Relaxed structures: La2ScInO6

In La2ScInO6, every In atom was replaced by Al, Ga or Y. Each began in the structure of La2ScInO6, and the atoms and the lattice relaxed within its symmetry.

La2ScGaO6 (P21/c), held on the lattice of La2ScInO6, relaxed in PBEsol:
{"group": "P2_1/c", "cell": {"a": 5.668, "b": 5.853, "c": 9.907, "beta": 124.87}, "sites": [["Ga", "2b", 0.5, 0, 0], ["La", "4e", 0.2634, 0.5484, 0.7499], ["O", "4e", 0.163, 0.5301, 0.2548], ["O", "4e", 0.2642, 0.2034, 0.0489], ["O", "4e", 0.3455, 0.7123, 0.0505], ["Sc", "2c", 0, 0, 0.5]]}
